Relaxed structures: PtIn2GeO6

A uniaxial stress strained PtIn2GeO6 along [0001]. Positive strain is tensile. Indices refer to the conventional cell of the ordered crystal (R3). The atoms and the rest of the lattice relaxed, so that the only stress is the imposed one.

PtIn2GeO6 (R3), relaxed in r2SCAN (our DFT code):
{"group": "R3", "cell": {"a": 5.379, "c": 14.213}, "sites": [["Ge", "3a", 0, 0, 0.4935], ["In", "3a", 0, 0, 0.283], ["In", "3a", 0, 0, 0.7883], ["O", "9b", 0.0097, 0.3744, 0.2256], ["O", "9b", 0.0574, 0.674, 0.0698], ["Pt", "3a", 0, 0, 0.998]]}

PtIn2GeO6 (R3), relaxed in PBEsol (VASP):
{"group": "R3", "cell": {"a": 5.394, "c": 14.153}, "sites": [["Ge", "3a", 0, 0, 0.4953], ["In", "3a", 0, 0, 0.2825], ["In", "3a", 0, 0, 0.7842], ["O", "9b", 0.0006, 0.3737, 0.2278], ["O", "9b", 0.0586, 0.6844, 0.0692], ["Pt", "3a", 0, 0, 0.9956]]}

PtIn2GeO6 (R3), relaxed in LDA (our DFT code):
{"group": "R3", "cell": {"a": 5.346, "c": 13.972}, "sites": [["Ge", "3a", 0, 0, 0.4953], ["In", "3a", 0, 0, 0.2818], ["In", "3a", 0, 0, 0.7841], ["O", "9b", 0.0009, 0.3739, 0.2279], ["O", "9b", 0.0587, 0.683, 0.0692], ["Pt", "3a", 0, 0, 0.9962]]}

PtIn2GeO6 (R3), relaxed in vdW-DF2 (VASP):
{"group": "R3", "cell": {"a": 5.621, "c": 15.215}, "sites": [["Ge", "3a", 0, 0, 0.5146], ["In", "3a", 0, 0, 0.2979], ["In", "3a", 0, 0, 0.7791], ["O", "9b", 0.0004, 0.2893, 0.8993], ["O", "9b", 0.0271, 0.6909, 0.0573], ["Pt", "3a", 0, 0, 0.9873]]}

PtIn2GeO6 (R3), relaxed in r2SCAN+D3(BJ) (our DFT code):
{"group": "R3", "cell": {"a": 5.37, "c": 14.147}, "sites": [["Ge", "3a", 0, 0, 0.5064], ["In", "3a", 0, 0, 0.212], ["In", "3a", 0, 0, 0.7174], ["O", "9b", 0.0075, 0.724, 0.5969], ["O", "9b", 0.0412, 0.3429, 0.1076], ["Pt", "3a", 0, 0, 0.0019]]}

PtIn2GeO6 (R3), relaxed in HSE06 (VASP):
{"group": "R3", "cell": {"a": 5.362, "c": 14.254}, "sites": [["Ge", "3a", 0, 0, 0.5067], ["In", "3a", 0, 0, 0.212], ["In", "3a", 0, 0, 0.7164], ["O", "9b", 0.0093, 0.7239, 0.5966], ["O", "9b", 0.0413, 0.3425, 0.1076], ["Pt", "3a", 0, 0, 0.0032]]}

PtIn2GeO6 (R3), +1.2% uniaxial strain along [0001], relaxed in r2SCAN (our DFT code):
{"group": "R3", "cell": {"a": 5.36, "c": 14.385}, "sites": [["Ge", "3a", 0, 0, 0.4932], ["In", "3a", 0, 0, 0.2843], ["In", "3a", 0, 0, 0.7891], ["O", "9b", 0.0094, 0.3737, 0.225], ["O", "9b", 0.0571, 0.6744, 0.07], ["Pt", "3a", 0, 0, 0.9973]]}

PtIn2GeO6 (R3), +1.2% uniaxial strain along [0001], relaxed in PBEsol (VASP):
{"group": "R3", "cell": {"a": 5.373, "c": 14.323}, "sites": [["Ge", "3a", 0, 0, 0.505], ["In", "3a", 0, 0, 0.215], ["In", "3a", 0, 0, 0.7161], ["O", "9b", 0.0183, 0.7251, 0.5973], ["O", "9b", 0.0399, 0.3336, 0.106], ["Pt", "3a", 0, 0, 0.0051]]}

PtIn2GeO6 (R3), +1.2% uniaxial strain along [0001], relaxed in LDA (our DFT code):
{"group": "R3", "cell": {"a": 5.325, "c": 14.145}, "sites": [["Ge", "3a", 0, 0, 0.505], ["In", "3a", 0, 0, 0.2151], ["In", "3a", 0, 0, 0.7167], ["O", "9b", 0.017, 0.7251, 0.5974], ["O", "9b", 0.0399, 0.3338, 0.1059], ["Pt", "3a", 0, 0, 0.0046]]}

PtIn2GeO6 (R3), +1.2% uniaxial strain along [0001], relaxed in vdW-DF2 (VASP):
{"group": "R3", "cell": {"a": 5.602, "c": 15.395}, "sites": [["Ge", "3a", 0, 0, 0.5153], ["In", "3a", 0, 0, 0.2992], ["In", "3a", 0, 0, 0.7795], ["O", "9b", 0.0005, 0.2902, 0.8994], ["O", "9b", 0.0262, 0.6912, 0.0567], ["Pt", "3a", 0, 0, 0.9866]]}

PtIn2GeO6 (R3), +1.2% uniaxial strain along [0001], relaxed in r2SCAN+D3(BJ) (our DFT code):
{"group": "R3", "cell": {"a": 5.35, "c": 14.317}, "sites": [["Ge", "3a", 0, 0, 0.4933], ["In", "3a", 0, 0, 0.284], ["In", "3a", 0, 0, 0.7887], ["O", "9b", 0.0093, 0.3738, 0.2252], ["O", "9b", 0.0571, 0.6746, 0.0699], ["Pt", "3a", 0, 0, 0.9973]]}

PtIn2GeO6 (R3), +1.2% uniaxial strain along [0001], relaxed in HSE06 (VASP):
{"group": "R3", "cell": {"a": 5.341, "c": 14.432}, "sites": [["Ge", "3a", 0, 0, 0.4929], ["In", "3a", 0, 0, 0.2849], ["In", "3a", 0, 0, 0.7888], ["O", "9b", 0.0089, 0.3741, 0.2252], ["O", "9b", 0.057, 0.6763, 0.0702], ["Pt", "3a", 0, 0, 0.9962]]}

PtIn2GeO6 (R3), +2.4% uniaxial strain along [0001], relaxed in r2SCAN (our DFT code):
{"group": "R3", "cell": {"a": 5.34, "c": 14.556}, "sites": [["Ge", "3a", 0, 0, 0.4929], ["In", "3a", 0, 0, 0.2855], ["In", "3a", 0, 0, 0.7898], ["O", "9b", 0.0091, 0.3731, 0.2245], ["O", "9b", 0.0568, 0.675, 0.0701], ["Pt", "3a", 0, 0, 0.9966]]}

PtIn2GeO6 (R3), +2.4% uniaxial strain along [0001], relaxed in PBEsol (VASP):
{"group": "R3", "cell": {"a": 5.353, "c": 14.492}, "sites": [["Ge", "3a", 0, 0, 0.4948], ["In", "3a", 0, 0, 0.2852], ["In", "3a", 0, 0, 0.7857], ["O", "9b", 0.0394, 0.3335, 0.5603], ["O", "9b", 0.0583, 0.6856, 0.0694], ["Pt", "3a", 0, 0, 0.9942]]}

PtIn2GeO6 (R3), +2.4% uniaxial strain along [0001], relaxed in LDA (our DFT code):
{"group": "R3", "cell": {"a": 5.306, "c": 14.313}, "sites": [["Ge", "3a", 0, 0, 0.4947], ["In", "3a", 0, 0, 0.2846], ["In", "3a", 0, 0, 0.7856], ["O", "9b", 0.0001, 0.3726, 0.227], ["O", "9b", 0.0582, 0.6843, 0.0694], ["Pt", "3a", 0, 0, 0.9947]]}

PtIn2GeO6 (R3), +2.4% uniaxial strain along [0001], relaxed in vdW-DF2 (VASP):
{"group": "R3", "cell": {"a": 5.585, "c": 15.577}, "sites": [["Ge", "3a", 0, 0, 0.5158], ["In", "3a", 0, 0, 0.3003], ["In", "3a", 0, 0, 0.7796], ["O", "9b", 0.0004, 0.2908, 0.8995], ["O", "9b", 0.0254, 0.6914, 0.0561], ["Pt", "3a", 0, 0, 0.986]]}

PtIn2GeO6 (R3), +2.4% uniaxial strain along [0001], relaxed in r2SCAN+D3(BJ) (our DFT code):
{"group": "R3", "cell": {"a": 5.331, "c": 14.487}, "sites": [["Ge", "3a", 0, 0, 0.493], ["In", "3a", 0, 0, 0.2852], ["In", "3a", 0, 0, 0.7895], ["O", "9b", 0.0089, 0.3732, 0.2248], ["O", "9b", 0.0568, 0.6752, 0.0701], ["Pt", "3a", 0, 0, 0.9966]]}

PtIn2GeO6 (R3), +2.4% uniaxial strain along [0001], relaxed in HSE06 (VASP):
{"group": "R3", "cell": {"a": 5.322, "c": 14.603}, "sites": [["Ge", "3a", 0, 0, 0.4927], ["In", "3a", 0, 0, 0.2861], ["In", "3a", 0, 0, 0.7895], ["O", "9b", 0.0085, 0.3735, 0.2247], ["O", "9b", 0.0568, 0.6771, 0.0703], ["Pt", "3a", 0, 0, 0.9956]]}

PtIn2GeO6 (R3), +2.4% uniaxial strain along [0001], relaxed in HISS+SOC (our DFT code):
{"group": "R3", "cell": {"a": 5.237, "c": 14.962}, "sites": [["Ge", "3a", 0, 0, 0.4901], ["In", "3a", 0, 0, 0.2884], ["In", "3a", 0, 0, 0.795], ["O", "9b", 0.0027, 0.723, 0.4042], ["O", "9b", 0.0158, 0.3682, 0.221], ["Pt", "3a", 0, 0, 0.9996]]}

PtIn2GeO6 (R3), +3.6% uniaxial strain along [0001], relaxed in r2SCAN (our DFT code):
{"group": "R3", "cell": {"a": 5.321, "c": 14.727}, "sites": [["Ge", "3a", 0, 0, 0.5074], ["In", "3a", 0, 0, 0.2096], ["In", "3a", 0, 0, 0.7133], ["O", "9b", 0.0089, 0.7232, 0.5964], ["O", "9b", 0.0392, 0.3421, 0.1092], ["Pt", "3a", 0, 0, 0.004]]}

PtIn2GeO6 (R3), +3.6% uniaxial strain along [0001], relaxed in PBEsol (VASP):
{"group": "R3", "cell": {"a": 5.333, "c": 14.662}, "sites": [["Ge", "3a", 0, 0, 0.4946], ["In", "3a", 0, 0, 0.2865], ["In", "3a", 0, 0, 0.7863], ["O", "9b", 0.0393, 0.3339, 0.5599], ["O", "9b", 0.058, 0.6864, 0.0694], ["Pt", "3a", 0, 0, 0.9935]]}

PtIn2GeO6 (R3), +3.6% uniaxial strain along [0001], relaxed in LDA (our DFT code):
{"group": "R3", "cell": {"a": 5.286, "c": 14.481}, "sites": [["Ge", "3a", 0, 0, 0.4945], ["In", "3a", 0, 0, 0.2859], ["In", "3a", 0, 0, 0.7863], ["O", "9b", 0.039, 0.3337, 0.5599], ["O", "9b", 0.058, 0.6851, 0.0694], ["Pt", "3a", 0, 0, 0.9941]]}

PtIn2GeO6 (R3), +3.6% uniaxial strain along [0001], relaxed in vdW-DF2 (VASP):
{"group": "R3", "cell": {"a": 5.566, "c": 15.76}, "sites": [["Ge", "3a", 0, 0, 0.483], ["In", "3a", 0, 0, 0.2202], ["In", "3a", 0, 0, 0.6985], ["O", "9b", 0.0249, 0.6908, 0.6113], ["O", "9b", 0.0423, 0.3753, 0.767], ["Pt", "3a", 0, 0, 0.0147]]}

PtIn2GeO6 (R3), +3.6% uniaxial strain along [0001], relaxed in r2SCAN+D3(BJ) (our DFT code):
{"group": "R3", "cell": {"a": 5.311, "c": 14.657}, "sites": [["Ge", "3a", 0, 0, 0.5073], ["In", "3a", 0, 0, 0.2099], ["In", "3a", 0, 0, 0.7136], ["O", "9b", 0.0092, 0.7233, 0.5964], ["O", "9b", 0.0392, 0.3419, 0.109], ["Pt", "3a", 0, 0, 0.004]]}

PtIn2GeO6 (R3), +3.6% uniaxial strain along [0001], relaxed in HSE06 (VASP):
{"group": "R3", "cell": {"a": 5.303, "c": 14.774}, "sites": [["Ge", "3a", 0, 0, 0.4924], ["In", "3a", 0, 0, 0.2872], ["In", "3a", 0, 0, 0.79], ["O", "9b", 0.0081, 0.3728, 0.2244], ["O", "9b", 0.0566, 0.678, 0.0704], ["Pt", "3a", 0, 0, 0.9949]]}

PtIn2GeO6 (R3), +3.6% uniaxial strain along [0001], relaxed in HISS+SOC (our DFT code):
{"group": "R3", "cell": {"a": 5.219, "c": 15.137}, "sites": [["Ge", "3a", 0, 0, 0.4898], ["In", "3a", 0, 0, 0.2892], ["In", "3a", 0, 0, 0.7956], ["O", "9b", 0.002, 0.7221, 0.4044], ["O", "9b", 0.0156, 0.3677, 0.2207], ["Pt", "3a", 0, 0, 0.999]]}

PtIn2GeO6 (R3), +3.6% uniaxial strain along [0001], other dimensions held, relaxed in r2SCAN (our DFT code):
{"group": "R3", "cell": {"a": 5.379, "c": 14.727}, "sites": [["Ge", "3a", 0, 0, 0.4928], ["In", "3a", 0, 0, 0.2863], ["In", "3a", 0, 0, 0.7904], ["O", "9b", 0.0089, 0.3724, 0.2241], ["O", "9b", 0.0565, 0.6743, 0.0701], ["Pt", "3a", 0, 0, 0.9966]]}

PtIn2GeO6 (R3), +3.6% uniaxial strain along [0001], other dimensions held, relaxed in PBEsol (VASP):
{"group": "R3", "cell": {"a": 5.394, "c": 14.662}, "sites": [["Ge", "3a", 0, 0, 0.5049], ["In", "3a", 0, 0, 0.2139], ["In", "3a", 0, 0, 0.7136], ["O", "9b", 0.002, 0.3732, 0.7731], ["O", "9b", 0.0193, 0.7241, 0.5977], ["Pt", "3a", 0, 0, 0.0063]]}

PtIn2GeO6 (R3), +3.6% uniaxial strain along [0001], other dimensions held, relaxed in LDA (our DFT code):
{"group": "R3", "cell": {"a": 5.345, "c": 14.481}, "sites": [["Ge", "3a", 0, 0, 0.5051], ["In", "3a", 0, 0, 0.214], ["In", "3a", 0, 0, 0.7142], ["O", "9b", 0.0017, 0.3731, 0.7731], ["O", "9b", 0.0181, 0.7242, 0.5976], ["Pt", "3a", 0, 0, 0.0059]]}

PtIn2GeO6 (R3), +3.6% uniaxial strain along [0001], other dimensions held, relaxed in vdW-DF2 (VASP):
{"group": "R3", "cell": {"a": 5.621, "c": 15.76}, "sites": [["Ge", "3a", 0, 0, 0.4813], ["In", "3a", 0, 0, 0.221], ["In", "3a", 0, 0, 0.6982], ["O", "9b", 0.0242, 0.6895, 0.612], ["O", "9b", 0.0438, 0.376, 0.7667], ["Pt", "3a", 0, 0, 0.0148]]}

PtIn2GeO6 (R3), +3.6% uniaxial strain along [0001], other dimensions held, relaxed in r2SCAN+D3(BJ) (our DFT code):
{"group": "R3", "cell": {"a": 5.37, "c": 14.657}, "sites": [["Ge", "3a", 0, 0, 0.5071], ["In", "3a", 0, 0, 0.2098], ["In", "3a", 0, 0, 0.7139], ["O", "9b", 0.0079, 0.7231, 0.5966], ["O", "9b", 0.0391, 0.342, 0.109], ["Pt", "3a", 0, 0, 0.0035]]}

PtIn2GeO6 (R3), +3.6% uniaxial strain along [0001], other dimensions held, relaxed in HSE06 (VASP):
{"group": "R3", "cell": {"a": 5.361, "c": 14.774}, "sites": [["Ge", "3a", 0, 0, 0.5075], ["In", "3a", 0, 0, 0.2098], ["In", "3a", 0, 0, 0.7132], ["O", "9b", 0.0096, 0.7231, 0.5964], ["O", "9b", 0.0396, 0.3415, 0.109], ["Pt", "3a", 0, 0, 0.0045]]}
